Relaxed structures from a DFT study of P on B's site in BN (P63/mmc)

They can include metastable forms and reference structures, such as a clean host or a free molecule. Learned potentials proposed many of the starting structures, and made any amorphous part.

A periodic cell (B99N100P, charge +1, atomic moments summing to 0.6 μB), relaxed in r2SCAN+rVV10:
200
Lattice="12.5026 0 0 6.2513 10.8276 0 0 0 13.0573" pbc="T T T"
P 12.499 1.442 1.113
N 1.318 0.682 1.644
N 2.506 2.891 1.638
N 5.004 2.889 1.644
N 7.498 2.889 1.645
N 9.996 2.891 1.639
N 12.502 2.967 1.644
B 3.764 3.617 1.642
B 6.251 3.613 1.639
B 8.738 3.617 1.642
N 3.753 5.055 1.648
N 6.251 5.053 1.632
N 8.748 5.055 1.643
B 5.004 5.773 1.642
B 7.497 5.773 1.638
N 7.501 7.215 1.644
B 6.251 7.925 1.645
N 6.25 9.377 1.644
N 3.77 0.719 1.683
N 6.251 0.721 1.659
N 8.731 0.719 1.695
N 11.183 0.682 1.657
B 5.014 1.448 1.663
B 7.487 1.448 1.667
B 2.556 1.452 1.664
B 9.945 1.452 1.674
B 11.216 3.654 1.667
B 13.787 3.654 1.667
N 11.244 5.072 1.687
N 13.759 5.072 1.691
B 9.991 5.785 1.664
B 12.502 5.788 1.681
B 15.013 5.785 1.669
N 5 7.215 1.65
N 10.002 7.219 1.658
N 12.502 7.222 1.662
N 15.002 7.219 1.666
B 8.754 7.926 1.663
B 11.252 7.941 1.659
B 13.752 7.941 1.664
B 16.249 7.926 1.673
N 8.764 9.368 1.684
N 11.255 9.383 1.657
N 13.749 9.383 1.664
N 16.24 9.368 1.7
B 7.522 10.053 1.667
B 10.013 10.099 1.675
B 12.502 10.105 1.66
B 14.991 10.099 1.688
B 17.482 10.053 1.678
B 1.25 0.722 4.9
B 3.752 0.721 4.906
B 6.251 0.721 4.911
B 8.751 0.721 4.908
B 11.252 0.722 4.901
N 2.5 1.444 4.893
N 5.001 1.443 4.904
N 7.501 1.443 4.905
N 10.002 1.444 4.894
N 12.502 1.444 4.892
B 2.501 2.888 4.903
B 5.001 2.887 4.907
B 7.501 2.887 4.908
B 10.001 2.888 4.903
B 12.502 2.887 4.9
N 3.751 3.609 4.901
N 6.251 3.609 4.903
N 8.752 3.609 4.901
N 11.252 3.609 4.893
N 13.753 3.609 4.893
B 3.751 5.053 4.908
B 6.251 5.053 4.907
B 8.751 5.053 4.907
B 11.252 5.054 4.906
B 13.753 5.054 4.907
N 5.001 5.774 4.904
N 7.501 5.774 4.903
N 10.002 5.775 4.904
N 12.502 5.774 4.904
N 15.003 5.774 4.906
B 5.001 7.218 4.909
B 7.502 7.218 4.907
B 10.002 7.218 4.91
B 12.502 7.219 4.912
B 15.003 7.218 4.912
N 6.251 7.94 4.902
N 8.752 7.94 4.904
N 11.252 7.94 4.907
N 13.753 7.94 4.909
N 16.253 7.94 4.907
B 6.251 9.383 4.904
B 8.752 9.383 4.906
B 11.253 9.383 4.911
B 13.752 9.383 4.913
B 16.253 9.383 4.909
N 7.501 10.106 4.893
N 10.002 10.105 4.903
N 12.502 10.105 4.908
N 15.003 10.105 4.906
N 17.503 10.105 4.894
N 1.251 0.722 8.125
N 3.751 0.722 8.144
N 8.752 0.722 8.144
N 11.252 0.722 8.125
B 2.501 1.444 8.133
B 10.001 1.444 8.133
B 12.502 1.444 8.122
N 2.501 2.887 8.136
N 10.002 2.887 8.136
N 12.503 2.888 8.125
B 3.751 3.609 8.148
B 8.751 3.609 8.147
B 11.252 3.61 8.133
B 13.753 3.61 8.133
N 11.252 5.053 8.143
N 13.753 5.053 8.144
B 12.502 5.775 8.147
B 6.251 7.94 8.148
N 6.251 9.384 8.137
N 8.752 9.384 8.144
N 16.253 9.384 8.145
B 7.502 10.105 8.133
B 10.002 10.105 8.147
B 15.003 10.105 8.148
B 17.503 10.105 8.134
N 6.251 0.722 8.155
B 5.001 1.444 8.151
B 7.501 1.444 8.151
N 5.001 2.887 8.153
N 7.502 2.887 8.153
B 6.251 3.609 8.155
N 3.751 5.053 8.153
N 6.251 5.053 8.157
N 8.752 5.053 8.152
B 5.001 5.774 8.155
B 7.501 5.774 8.155
B 10.002 5.775 8.15
B 15.003 5.775 8.151
N 5.001 7.218 8.153
N 7.502 7.218 8.152
N 10.002 7.218 8.154
N 12.503 7.218 8.155
N 15.003 7.218 8.155
B 8.752 7.94 8.15
B 11.252 7.94 8.155
B 13.753 7.94 8.156
B 16.253 7.94 8.151
N 11.252 9.384 8.155
N 13.753 9.384 8.156
B 12.502 10.106 8.156
N 12.503 1.444 11.216
B 1.255 0.719 11.28
B 11.248 0.719 11.281
B 12.503 2.893 11.28
B 3.753 0.721 11.392
B 6.251 0.721 11.425
B 8.75 0.721 11.393
N 2.5 1.443 11.351
N 5.001 1.443 11.422
N 7.502 1.443 11.423
N 10.003 1.443 11.352
B 2.502 2.888 11.359
B 5.002 2.887 11.415
B 7.501 2.887 11.415
B 10.001 2.888 11.359
N 3.75 3.609 11.408
N 6.251 3.609 11.427
N 8.753 3.609 11.407
N 11.253 3.609 11.35
N 13.752 3.609 11.351
B 3.751 5.053 11.416
B 6.251 5.053 11.423
B 8.752 5.053 11.414
B 11.252 5.055 11.391
B 13.753 5.055 11.392
N 5.001 5.775 11.428
N 7.502 5.775 11.427
N 10.003 5.774 11.422
N 12.503 5.774 11.411
N 15.002 5.774 11.424
B 5.001 7.218 11.417
B 7.502 7.218 11.416
B 10.003 7.219 11.424
B 12.503 7.219 11.425
B 15.003 7.219 11.426
N 6.251 7.941 11.409
N 8.752 7.941 11.422
N 11.252 7.94 11.432
N 13.753 7.94 11.434
N 16.253 7.941 11.425
B 6.251 9.382 11.361
B 8.754 9.383 11.392
B 11.253 9.383 11.425
B 13.752 9.383 11.426
B 16.252 9.383 11.395
N 7.502 10.107 11.352
N 10.002 10.106 11.412
N 12.503 10.105 11.433
N 15.003 10.106 11.415
N 17.504 10.107 11.353

A periodic cell (B47N48P, charge +2), relaxed in HSE06:
96
Lattice="3.7508 -6.4965 6.5286 -7.5016 0 6.5286 -5.001 -8.662 0" pbc="T T T"
P -4.997 -7.217 0.854
N -3.676 -7.987 1.332
B -3.728 -9.446 1.513
B -2.439 -7.207 1.507
N -2.493 -5.772 1.534
B -3.712 -5.014 1.516
N 0.001 -1.451 1.539
B -1.266 -0.775 1.518
B -1.232 -5.05 1.62
N -3.748 -3.602 1.638
N -1.247 -3.611 1.641
B 0.006 -2.904 1.626
N -2.506 -1.451 1.641
B -2.494 -2.892 1.657
N -6.248 -9.385 4.845
N -3.748 -9.384 4.845
B -6.247 -7.942 4.843
B -3.752 -7.938 4.84
N -7.501 -7.22 4.848
N -5 -7.218 4.825
N -2.501 -7.219 4.842
B -5.001 -5.775 4.843
N -6.253 -5.052 4.847
N -3.751 -5.053 4.845
N -4.997 -11.551 4.888
B -7.496 -10.109 4.864
B -5 -10.104 4.861
B -2.502 -10.094 4.884
N -8.75 -9.385 4.881
N -1.25 -9.384 4.875
B -8.739 -7.947 4.889
B -1.256 -7.938 4.862
N -0.001 -7.218 4.883
B -7.499 -5.777 4.862
B -2.503 -5.775 4.852
B -0.012 -5.78 4.896
N -1.25 -5.054 4.869
B -6.248 -3.611 4.871
B -3.748 -3.612 4.86
B -1.252 -3.612 4.874
N -5 -2.887 4.869
N -2.498 -2.888 4.865
B -4.989 -1.452 4.898
B -3.76 -12.266 4.952
N -2.497 -11.551 4.975
N 1.253 -5.054 4.98
B -1.251 -12.209 5.111
B 2.444 -5.806 5.111
N -2.569 -14.475 7.863
N -1.254 -12.188 7.865
B -3.811 -13.702 8.04
B -2.545 -11.501 8.039
N -3.76 -12.268 8.058
B -5.018 -11.539 8.149
N -6.255 -12.27 8.194
B -7.504 -11.55 8.204
N -9.99 -10.121 8.163
N -7.499 -10.108 8.193
N -5.005 -10.103 8.18
N -2.509 -10.09 8.159
B -8.739 -9.391 8.168
B -6.253 -9.38 8.193
B -3.765 -9.37 8.191
B -1.252 -9.373 8.178
N -8.736 -7.943 8.151
N -6.247 -7.939 8.204
N -3.752 -7.935 8.219
N -1.252 -7.938 8.205
B -7.484 -7.216 8.185
B -5 -7.216 8.215
B -2.505 -7.215 8.217
B -0.009 -7.221 8.181
N -7.497 -5.775 8.182
N -5.001 -5.775 8.229
N -2.506 -5.775 8.233
N -0.016 -5.775 8.168
B -6.247 -5.056 8.204
B -3.754 -5.056 8.22
B -1.268 -5.048 8.202
N -6.249 -3.613 8.195
N -3.748 -3.615 8.228
B -4.995 -2.905 8.2
N -5.004 -11.55 11.415
B -7.504 -10.094 11.42
B -5.003 -10.105 11.411
N -6.253 -9.383 11.405
N -3.752 -9.381 11.422
B -6.263 -7.944 11.424
N -6.254 -13.717 11.505
B -6.243 -12.267 11.478
N -7.505 -11.551 11.504
B -3.75 -7.951 11.483
N -5.001 -7.215 11.508
N -2.5 -7.215 11.512
B -7.447 -14.468 11.643
N -8.754 -13.715 12.064

A periodic cell (B47N48P, charge +1, net moment 1 μB), relaxed in HSE06:
96
Lattice="3.7508 -6.4965 6.5286 -7.5016 0 6.5286 -5.001 -8.662 0" pbc="T T T"
P -5.001 -7.221 1.123
N -3.674 -7.985 1.649
N -2.494 -5.774 1.641
N -5.003 -5.69 1.648
B -1.236 -5.051 1.639
B 0.006 -2.901 1.639
N 0.002 -1.45 1.644
B -3.724 -9.44 1.662
N -6.326 -7.981 1.66
B -2.438 -7.213 1.661
B -3.716 -5.012 1.672
N -3.747 -3.595 1.7
N -1.247 -3.611 1.654
B -2.494 -2.891 1.691
N -2.511 -1.455 1.705
B -1.268 -0.772 1.679
B -3.752 -12.271 4.849
N -2.499 -11.55 4.838
N 1.251 -5.053 4.84
N -5 -11.55 4.887
B -7.501 -10.107 4.906
B -5.001 -10.106 4.897
B -2.5 -10.105 4.875
N -8.751 -9.384 4.894
N -6.25 -9.384 4.901
N -3.75 -9.384 4.892
N -1.25 -9.384 4.889
B -8.75 -7.941 4.879
B -6.25 -7.941 4.904
B -3.751 -7.94 4.905
B -1.251 -7.94 4.899
N -7.501 -7.218 4.892
N -5.001 -7.218 4.903
N -2.5 -7.218 4.902
N 0 -7.218 4.891
B -7.502 -5.775 4.894
B -5.001 -5.775 4.907
B -2.5 -5.775 4.909
B -0.001 -5.776 4.879
N -6.251 -5.053 4.897
N -3.75 -5.053 4.906
N -1.249 -5.053 4.901
B -6.251 -3.609 4.897
B -3.75 -3.609 4.911
B -1.25 -3.61 4.901
N -5.001 -2.887 4.902
N -2.499 -2.888 4.91
B -4.999 -1.445 4.882
B -5 -7.213 8.146
N -5.004 -5.774 8.137
B -6.248 -5.055 8.145
B -3.755 -5.056 8.142
N -3.747 -3.616 8.147
B -3.811 -13.706 8.195
N -6.255 -12.271 8.155
N -3.758 -12.267 8.163
B -7.503 -11.551 8.151
B -5.015 -11.541 8.158
B -2.538 -11.502 8.191
N -9.985 -10.126 8.196
N -7.497 -10.108 8.16
N -5.004 -10.103 8.159
N -2.512 -10.084 8.209
B -8.737 -9.392 8.185
B -6.25 -9.381 8.157
B -3.765 -9.367 8.177
B -1.254 -9.372 8.213
N -8.726 -7.945 8.198
N -6.244 -7.94 8.155
N -3.754 -7.933 8.158
N -1.255 -7.938 8.195
B -7.48 -7.217 8.17
B -2.506 -7.215 8.167
B -0.012 -7.221 8.214
N -7.498 -5.775 8.155
N -2.508 -5.776 8.152
N -0.025 -5.776 8.209
B -1.271 -5.049 8.171
N -6.249 -3.613 8.153
B -4.992 -2.907 8.164
B -7.498 -14.44 11.313
N -8.751 -13.715 11.255
B -8.751 -12.266 11.31
B -5.005 -5.778 11.311
N -6.252 -13.715 11.371
B -6.25 -12.271 11.378
N -7.501 -11.55 11.37
N -5.001 -11.549 11.413
B -7.502 -10.104 11.404
B -5.001 -10.105 11.416
N -6.251 -9.384 11.421
N -3.751 -9.383 11.416
B -6.253 -7.941 11.405
B -3.751 -7.942 11.38
N -5.001 -7.218 11.371
N -2.5 -7.218 11.373

A periodic cell (B47N48P), relaxed in HSE06:
96
Lattice="3.7508 -6.4965 6.5286 -7.5016 0 6.5286 -5.001 -8.662 0" pbc="T T T"
P -4.997 -7.214 0.995
B 0.001 -2.889 1.643
B -3.727 -9.41 1.723
N -6.311 -7.973 1.749
B -2.466 -7.226 1.734
N -2.5 -5.776 1.689
B -1.249 -5.053 1.654
N -1.25 -3.61 1.666
B -2.499 -2.888 1.723
N -2.511 -1.453 1.741
N 0.002 -1.444 1.674
B -1.267 -0.743 1.736
N -3.688 -7.977 1.757
N -5.003 -5.706 1.767
B -3.741 -5.027 1.754
N -3.748 -3.595 1.754
B -3.748 -12.273 4.815
N -2.497 -11.553 4.793
N 1.255 -5.054 4.786
N -4.998 -11.551 4.887
B -7.502 -10.105 4.918
B -5 -10.107 4.909
B -2.499 -10.11 4.868
N -8.753 -9.383 4.895
N -6.25 -9.384 4.924
N -3.748 -9.387 4.91
N -1.249 -9.386 4.887
B -8.756 -7.939 4.871
B -6.251 -7.939 4.922
B -3.751 -7.941 4.922
B -1.249 -7.941 4.904
N -7.504 -7.218 4.91
N -5.001 -7.219 4.941
N -2.499 -7.219 4.923
N 0.002 -7.218 4.883
B -7.503 -5.775 4.907
B -5.001 -5.777 4.927
B -2.499 -5.775 4.925
B 0.005 -5.775 4.863
N -6.252 -5.052 4.92
N -3.749 -5.053 4.929
N -1.246 -5.053 4.907
B -6.253 -3.608 4.906
B -3.751 -3.608 4.926
B -1.248 -3.61 4.908
N -5.002 -2.885 4.912
N -2.499 -2.887 4.925
B -5.004 -1.44 4.872
N -6.251 -12.272 8.133
B -7.5 -11.552 8.124
B -6.248 -9.384 8.148
N -6.245 -7.941 8.142
N -3.754 -7.935 8.138
B -5.001 -7.214 8.116
B -2.504 -7.216 8.144
N -7.501 -5.775 8.149
N -5.005 -5.774 8.092
N -2.506 -5.776 8.105
B -6.253 -5.053 8.118
B -3.754 -5.055 8.101
N -6.251 -3.61 8.135
N -3.747 -3.614 8.102
B -4.994 -2.899 8.149
B -3.783 -13.719 8.248
N -3.752 -12.271 8.194
B -5.002 -11.549 8.158
N -9.986 -10.124 8.222
N -7.496 -10.109 8.15
N -5.001 -10.105 8.157
B -8.741 -9.39 8.205
B -3.758 -9.373 8.184
B -1.253 -9.376 8.25
N -8.729 -7.946 8.238
N -1.255 -7.938 8.198
B -7.488 -7.218 8.174
B -0.008 -7.22 8.234
N -0.021 -5.777 8.227
B -1.263 -5.053 8.152
B -2.513 -11.519 8.264
N -2.51 -10.086 8.254
N -8.752 -13.716 11.037
B -7.509 -14.433 11.221
B -8.752 -12.28 11.219
B -4.994 -5.772 11.212
N -6.256 -13.715 11.325
B -6.254 -12.272 11.348
N -7.504 -11.552 11.321
B -3.751 -7.939 11.345
N -5 -7.216 11.316
N -2.502 -7.215 11.324
N -5.003 -11.549 11.412
B -7.502 -10.109 11.39
B -5.002 -10.106 11.414
N -6.252 -9.384 11.415
N -3.752 -9.382 11.412
B -6.249 -7.939 11.386

A periodic cell (B47N48P, charge -1, net moment 1 μB), relaxed in HSE06:
96
Lattice="3.7508 -6.4965 6.5286 -7.5016 0 6.5286 -5.001 -8.662 0" pbc="T T T"
N -6.309 -7.963 1.507
N -3.685 -7.976 1.502
N -5.008 -5.716 1.509
B -3.753 -5.032 1.521
N -3.753 -3.595 1.519
B -2.505 -2.885 1.538
N -2.514 -1.449 1.51
B -1.269 -0.731 1.519
B -3.739 -9.401 1.554
B -2.479 -7.218 1.559
N -2.502 -5.765 1.576
B -1.257 -5.049 1.609
N -1.256 -3.607 1.588
B -0.006 -2.883 1.601
N -0.008 -1.448 1.57
P -4.973 -7.244 2.328
B -3.753 -12.27 4.886
N -5.002 -11.549 4.905
N -2.503 -11.547 4.884
B -7.498 -10.104 4.921
B -2.506 -10.103 4.926
N -8.75 -9.381 4.889
N -1.254 -9.382 4.901
B -8.745 -7.938 4.898
B -1.258 -7.938 4.918
N -0.004 -7.217 4.877
B -7.496 -5.776 4.933
B -0.003 -5.773 4.879
N -1.253 -5.052 4.896
N 1.248 -5.052 4.869
B -6.248 -3.615 4.903
B -3.75 -3.613 4.92
B -1.253 -3.608 4.896
N -5.001 -2.887 4.893
N -2.5 -2.886 4.895
B -4.999 -1.444 4.876
B -5.004 -10.105 4.969
N -6.251 -9.387 4.995
N -3.754 -9.382 5.001
N -7.493 -7.218 4.951
N -2.507 -7.218 4.988
B -2.505 -5.773 4.957
N -6.247 -5.055 4.957
N -3.749 -5.051 4.987
B -6.235 -7.939 5.055
B -3.763 -7.936 5.09
B -4.996 -5.791 5.05
N -5.001 -7.218 5.278
B -3.777 -13.718 8.046
N -6.253 -12.272 8.148
N -3.753 -12.268 8.097
B -4.998 -11.551 8.141
B -2.507 -11.523 8.055
N -9.99 -10.123 8.107
N -2.51 -10.082 8.091
B -8.745 -9.388 8.131
B -1.255 -9.374 8.085
N -8.732 -7.946 8.123
N -1.259 -7.934 8.115
B -0.011 -7.217 8.072
N -0.026 -5.777 8.066
B -1.263 -5.054 8.126
B -4.999 -2.895 8.148
B -7.501 -11.553 8.161
N -7.497 -10.11 8.165
N -5.001 -10.106 8.171
B -6.249 -9.385 8.183
B -3.755 -9.373 8.155
N -6.247 -7.943 8.208
N -3.755 -7.934 8.197
B -7.493 -7.219 8.173
B -5.003 -7.214 8.198
B -2.506 -7.216 8.162
N -7.503 -5.776 8.18
N -5.005 -5.772 8.212
N -2.51 -5.775 8.166
B -6.257 -5.051 8.19
B -3.757 -5.054 8.185
N -6.253 -3.611 8.164
N -3.749 -3.614 8.167
B -7.502 -14.434 11.398
N -8.752 -13.713 11.379
N -6.248 -13.713 11.398
B -8.754 -12.271 11.402
B -6.25 -12.271 11.402
N -7.502 -11.547 11.394
N -4.999 -11.549 11.413
B -7.505 -10.104 11.404
B -5 -10.106 11.402
N -6.252 -9.383 11.393
N -3.75 -9.385 11.401
B -6.254 -7.938 11.395
B -3.75 -7.94 11.395
N -5.002 -7.217 11.391
N -2.5 -7.217 11.393
B -5.001 -5.772 11.396

A periodic cell (B47N48P, charge -2), relaxed in HSE06:
96
Lattice="3.7508 -6.4965 6.5286 -7.5016 0 6.5286 -5.001 -8.662 0" pbc="T T T"
N -6.309 -7.958 1.523
N -3.683 -7.971 1.524
N -5.009 -5.725 1.501
B -3.76 -5.035 1.52
N -3.754 -3.594 1.53
B -2.506 -2.885 1.549
N -2.513 -1.449 1.526
B -1.267 -0.723 1.543
B -3.747 -9.391 1.601
B -2.487 -7.213 1.584
N -2.503 -5.76 1.573
B -1.263 -5.047 1.606
N -1.256 -3.606 1.588
B -0.008 -2.879 1.602
N -0.01 -1.451 1.581
P -4.963 -7.271 2.408
B -3.753 -12.272 4.896
N -5.003 -11.553 4.913
N -2.505 -11.549 4.896
B -7.495 -10.105 4.924
B -2.51 -10.105 4.943
N -8.75 -9.378 4.884
N -1.256 -9.381 4.913
B -8.74 -7.936 4.881
B -1.262 -7.937 4.918
N -7.488 -7.217 4.904
N -0.007 -7.217 4.882
B -7.491 -5.777 4.898
B -2.509 -5.773 4.937
B -0.004 -5.773 4.879
N -6.245 -5.052 4.92
N -1.254 -5.053 4.89
N 1.247 -5.053 4.875
B -6.247 -3.617 4.894
B -3.749 -3.614 4.917
B -1.256 -3.609 4.895
N -5.001 -2.882 4.891
N -2.501 -2.886 4.897
B -4.998 -1.442 4.878
B -5.007 -10.109 4.977
N -6.252 -9.394 4.998
N -3.755 -9.388 5.015
B -6.221 -7.944 4.998
N -2.511 -7.218 4.972
B -4.991 -5.802 4.978
N -3.747 -5.046 4.972
B -3.771 -7.939 5.076
N -5.001 -7.217 5.272
B -3.77 -13.717 8.046
B -2.498 -11.527 8.042
N -6.251 -12.274 8.14
N -3.752 -12.264 8.078
B -4.993 -11.552 8.128
N -9.993 -10.123 8.141
N -2.508 -10.082 8.095
B -3.75 -9.375 8.148
B -1.255 -9.373 8.095
N -8.731 -7.945 8.145
N -1.259 -7.933 8.117
B -0.01 -7.215 8.083
N -0.026 -5.778 8.072
B -1.261 -5.057 8.122
B -7.5 -11.554 8.154
N -7.498 -10.112 8.164
N -5 -10.106 8.162
B -8.749 -9.385 8.15
B -6.249 -9.388 8.173
N -6.246 -7.946 8.198
N -3.755 -7.935 8.186
B -7.493 -7.221 8.174
B -5.003 -7.214 8.18
B -2.505 -7.218 8.155
N -7.505 -5.778 8.176
N -5.003 -5.772 8.197
N -2.51 -5.777 8.156
B -6.258 -5.053 8.18
B -3.757 -5.054 8.169
N -6.253 -3.614 8.162
N -3.749 -3.612 8.16
B -5.001 -2.893 8.155
B -7.501 -14.432 11.407
N -8.752 -13.711 11.387
N -6.247 -13.71 11.397
B -8.755 -12.269 11.415
B -6.25 -12.268 11.405
N -7.503 -11.544 11.401
N -4.999 -11.547 11.406
B -7.507 -10.101 11.415
B -4.999 -10.104 11.405
N -6.253 -9.38 11.401
N -3.751 -9.381 11.404
B -6.256 -7.935 11.404
B -3.75 -7.938 11.406
N -5.003 -7.215 11.399
N -2.501 -7.214 11.401
B -5.002 -5.77 11.406

A periodic cell (B47N48P, charge +2), relaxed in DD-RSH-CAM:
96
Lattice="3.7508 -6.4965 6.5286 -7.5016 0 6.5286 -5.001 -8.662 0" pbc="T T T"
P -5 -7.219 0.857
N -3.685 -7.979 1.331
B -3.729 -9.441 1.508
B -2.44 -7.209 1.504
N -2.493 -5.774 1.528
B -3.711 -5.014 1.509
N 0.002 -1.451 1.532
B -1.265 -0.775 1.511
B -1.232 -5.05 1.611
N -3.747 -3.602 1.621
N -1.247 -3.611 1.628
B -2.494 -2.892 1.639
B 0.006 -2.904 1.614
N -2.506 -1.451 1.623
N -5.002 -7.218 4.837
N -2.502 -7.218 4.85
N -3.751 -5.053 4.847
N -4.996 -11.552 4.893
B -7.495 -10.111 4.868
B -5 -10.105 4.869
B -2.503 -10.092 4.898
N -8.749 -9.386 4.887
N -6.248 -9.385 4.851
N -3.749 -9.384 4.857
N -1.251 -9.382 4.888
B -8.737 -7.948 4.9
B -6.248 -7.942 4.853
B -3.753 -7.938 4.851
B -1.257 -7.936 4.872
N -7.501 -7.219 4.859
N -0.002 -7.218 4.893
B -7.499 -5.776 4.872
B -5.001 -5.775 4.851
B -2.504 -5.775 4.857
B -0.014 -5.78 4.905
N -6.253 -5.052 4.854
N -1.25 -5.054 4.872
B -6.249 -3.611 4.876
B -3.748 -3.612 4.861
B -1.251 -3.611 4.876
N -5.001 -2.888 4.872
N -2.498 -2.89 4.864
B -4.987 -1.453 4.905
B -3.759 -12.266 4.962
N -2.497 -11.55 4.989
N 1.253 -5.055 4.993
B -1.25 -12.204 5.123
B 2.442 -5.808 5.126
N -2.566 -14.474 7.863
N -1.251 -12.198 7.864
B -3.81 -13.702 8.037
B -2.542 -11.505 8.035
N -3.759 -12.267 8.057
B -5.018 -11.538 8.145
N -2.507 -10.093 8.148
N -8.736 -7.942 8.143
N -6.255 -12.27 8.185
B -7.504 -11.549 8.193
N -9.993 -10.118 8.151
N -7.501 -10.107 8.187
N -5.004 -10.103 8.176
B -8.74 -9.39 8.158
B -6.252 -9.381 8.188
B -3.762 -9.371 8.182
B -1.252 -9.374 8.162
N -6.246 -7.94 8.198
N -3.752 -7.936 8.209
N -1.253 -7.939 8.189
B -7.484 -7.216 8.178
B -5 -7.215 8.205
B -2.506 -7.216 8.202
B -0.01 -7.221 8.165
N -7.497 -5.775 8.174
N -5.001 -5.774 8.216
N -2.506 -5.775 8.217
N -0.015 -5.775 8.155
B -6.246 -5.056 8.191
B -3.754 -5.054 8.204
B -1.268 -5.048 8.188
N -6.249 -3.613 8.182
N -3.749 -3.613 8.213
B -4.995 -2.902 8.185
N -5.005 -11.55 11.425
B -7.504 -10.092 11.435
B -5.003 -10.105 11.421
N -6.253 -9.383 11.418
N -3.752 -9.38 11.429
B -6.264 -7.944 11.437
N -6.252 -13.717 11.519
B -6.243 -12.267 11.49
N -7.504 -11.549 11.52
B -3.75 -7.95 11.494
N -5.002 -7.216 11.523
N -2.499 -7.217 11.523
B -7.442 -14.471 11.654
N -8.751 -13.714 12.078

A periodic cell (B47N48P, charge +1, net moment 1 μB), relaxed in DD-RSH-CAM:
96
Lattice="3.7508 -6.4965 6.5286 -7.5016 0 6.5286 -5.001 -8.662 0" pbc="T T T"
P -5.001 -7.221 1.155
N -2.494 -5.774 1.643
B -1.235 -5.051 1.64
B 0.006 -2.901 1.641
N 0.003 -1.45 1.646
B -3.723 -9.441 1.662
N -6.325 -7.981 1.664
N -3.674 -7.984 1.655
B -2.437 -7.213 1.661
N -5.003 -5.69 1.654
B -3.715 -5.011 1.672
N -3.746 -3.595 1.695
N -1.247 -3.611 1.653
B -2.495 -2.891 1.687
N -2.511 -1.455 1.699
B -1.269 -0.773 1.678
B -3.752 -12.271 4.849
N -2.499 -11.55 4.84
N 1.251 -5.054 4.842
N -5 -11.55 4.885
B -7.501 -10.107 4.902
B -5.001 -10.106 4.895
B -2.5 -10.104 4.873
N -8.751 -9.384 4.89
N -6.25 -9.384 4.898
N -3.75 -9.384 4.889
N -1.25 -9.384 4.885
B -8.75 -7.942 4.876
B -6.25 -7.941 4.903
B -3.751 -7.94 4.904
B -1.25 -7.94 4.895
N -7.501 -7.218 4.89
N -5.001 -7.218 4.903
N -2.5 -7.218 4.899
N 0 -7.219 4.887
B -7.502 -5.775 4.893
B -5.001 -5.775 4.908
B -2.5 -5.775 4.907
B -0.002 -5.776 4.876
N -6.251 -5.053 4.896
N -3.75 -5.053 4.904
N -1.249 -5.053 4.898
B -6.251 -3.609 4.895
B -3.75 -3.609 4.908
B -1.25 -3.61 4.898
N -5.001 -2.887 4.899
N -2.5 -2.888 4.906
B -4.999 -1.445 4.879
B -5 -7.213 8.149
N -5.003 -5.774 8.142
B -6.248 -5.055 8.148
B -3.755 -5.056 8.147
B -3.812 -13.706 8.196
N -6.255 -12.271 8.157
N -3.758 -12.267 8.166
B -7.503 -11.551 8.153
B -5.016 -11.54 8.159
B -2.539 -11.501 8.192
N -9.985 -10.126 8.193
N -7.497 -10.108 8.161
N -5.004 -10.103 8.16
N -2.512 -10.084 8.205
B -8.737 -9.392 8.183
B -6.251 -9.381 8.158
B -3.765 -9.367 8.177
B -1.254 -9.372 8.209
N -8.726 -7.945 8.195
N -6.244 -7.94 8.156
N -3.754 -7.933 8.16
N -1.255 -7.938 8.194
B -7.48 -7.217 8.169
B -2.506 -7.215 8.169
B -0.012 -7.221 8.211
N -7.497 -5.775 8.157
N -2.508 -5.776 8.156
N -0.025 -5.776 8.206
B -1.272 -5.049 8.172
N -6.249 -3.613 8.156
N -3.747 -3.616 8.15
B -4.992 -2.907 8.165
B -7.498 -14.439 11.319
N -8.751 -13.715 11.265
B -8.752 -12.267 11.316
B -5.005 -5.777 11.317
N -6.251 -13.715 11.372
B -6.25 -12.271 11.378
N -7.502 -11.55 11.37
N -5.002 -11.549 11.41
B -7.502 -10.104 11.4
B -5.001 -10.105 11.412
N -6.251 -9.384 11.416
N -3.751 -9.383 11.413
B -6.253 -7.941 11.401
B -3.751 -7.942 11.38
N -5.001 -7.218 11.372
N -2.5 -7.218 11.374
